Relaxed structures: As2Se3

A uniaxial stress strained a sheet of As2Se3 along a shortest lattice vector. Positive strain is tensile. The atoms and the rest of the lattice relaxed, so that the only stress is the imposed one.

A sheet of As2Se3, -2.4% uniaxial strain along a shortest lattice vector, relaxed in LDA (GPAW):
10
Lattice="3.5995 0 0 0 9.3497 0 0 0 18.7926" pbc="T T F"
Se 0 2.581 6.561
As 1.8 3.909 7.682
Se 1.8 8.826 7.756
As 0 1 8.753
Se 0 5.895 8.983
Se 1.8 2.753 9.809
As 1.8 7.647 10.04
Se 0 9.171 11.037
As 0 4.738 11.11
Se 1.8 6.067 12.232

A sheet of As2Se3, -2.4% uniaxial strain along a shortest lattice vector, relaxed in PBEsol (VASP):
10
Lattice="3.6294 0 0 0 9.5136 0 0 0 18.7926" pbc="T T F"
Se 0 2.617 6.547
As 1.815 3.944 7.68
Se 1.815 9.003 7.748
As 0 1.014 8.765
Se 0 6.003 8.975
Se 1.815 2.796 9.817
As 1.815 7.785 10.027
Se 0 9.309 11.044
As 0 4.855 11.113
Se 1.815 6.182 12.246

A sheet of As2Se3, -1.2% uniaxial strain along a shortest lattice vector, relaxed in LDA (GPAW):
10
Lattice="3.6438 0 0 0 9.3032 0 0 0 18.7926" pbc="T T F"
Se 0 2.586 6.569
As 1.822 3.902 7.689
Se 1.822 8.794 7.756
As 0 0.998 8.753
Se 0 5.869 8.982
Se 1.822 2.735 9.811
As 1.822 7.606 10.039
Se 0 9.114 11.036
As 0 4.702 11.104
Se 1.822 6.019 12.224

A sheet of As2Se3, -1.2% uniaxial strain along a shortest lattice vector, relaxed in PBEsol (VASP):
10
Lattice="3.6741 0 0 0 9.4642 0 0 0 18.7926" pbc="T T F"
Se 0 2.621 6.555
As 1.837 3.936 7.686
Se 1.837 8.969 7.749
As 0 1.013 8.766
Se 0 5.974 8.974
Se 1.837 2.779 9.819
As 1.837 7.74 10.027
Se 0 9.248 11.043
As 0 4.817 11.106
Se 1.837 6.132 12.237

A sheet of As2Se3, +1.2% uniaxial strain along a shortest lattice vector, relaxed in LDA (GPAW):
10
Lattice="3.7323 0 0 0 9.197 0 0 0 18.7926" pbc="T T F"
Se 0 2.593 6.582
As 1.866 3.882 7.698
Se 1.866 8.712 7.759
As 0 0.992 8.753
Se 0 5.809 8.983
Se 1.866 2.697 9.81
As 1.866 7.514 10.04
Se 0 8.991 11.034
As 0 4.624 11.094
Se 1.866 5.913 12.21

A sheet of As2Se3, +1.2% uniaxial strain along a shortest lattice vector, relaxed in PBEsol (VASP):
10
Lattice="3.7633 0 0 0 9.3621 0 0 0 18.7926" pbc="T T F"
Se 0 2.629 6.57
As 1.882 3.918 7.696
Se 1.882 8.895 7.752
As 0 1.009 8.766
Se 0 5.915 8.973
Se 1.882 2.744 9.82
As 1.882 7.65 10.027
Se 0 9.126 11.041
As 0 4.74 11.096
Se 1.882 6.03 12.222

A sheet of As2Se3, +2.4% uniaxial strain along a shortest lattice vector, relaxed in LDA (GPAW):
10
Lattice="3.7765 0 0 0 9.1419 0 0 0 18.7926" pbc="T T F"
Se 0 2.596 6.588
As 1.888 3.872 7.701
Se 1.888 8.669 7.76
As 0 0.989 8.752
Se 0 5.777 8.985
Se 1.888 2.678 9.808
As 1.888 7.466 10.04
Se 0 8.928 11.033
As 0 4.583 11.091
Se 1.888 5.859 12.205

A sheet of As2Se3, +2.4% uniaxial strain along a shortest lattice vector, relaxed in PBEsol (VASP):
10
Lattice="3.8079 0 0 0 9.3094 0 0 0 18.7926" pbc="T T F"
Se 0 2.633 6.577
As 1.904 3.909 7.7
Se 1.904 8.855 7.753
As 0 1.006 8.765
Se 0 5.884 8.974
Se 1.904 2.726 9.819
As 1.904 7.604 10.027
Se 0 9.065 11.039
As 0 4.701 11.093
Se 1.904 5.977 12.215

A sheet of As2Se3, +2.4% uniaxial strain along a shortest lattice vector, other dimensions held, relaxed in LDA (GPAW):
10
Lattice="3.7765 0 0 0 9.2476 0 0 0 18.7926" pbc="T T F"
Se 0 2.611 6.612
As 1.888 3.889 7.723
Se 1.888 8.804 7.762
As 0 1.004 8.774
Se 0 5.846 8.961
Se 1.888 2.707 9.832
As 1.888 7.549 10.019
Se 0 8.997 11.031
As 0 4.663 11.07
Se 1.888 5.942 12.181

A sheet of As2Se3, +2.4% uniaxial strain along a shortest lattice vector, other dimensions held, relaxed in PBEsol (VASP):
10
Lattice="3.8079 0 0 0 9.4075 0 0 0 18.7926" pbc="T T F"
Se 0 2.645 6.599
As 1.904 3.924 7.719
Se 1.904 8.98 7.755
As 0 1.019 8.784
Se 0 5.947 8.952
Se 1.904 2.753 9.84
As 1.904 7.682 10.009
Se 0 9.128 11.037
As 0 4.776 11.073
Se 1.904 6.055 12.193
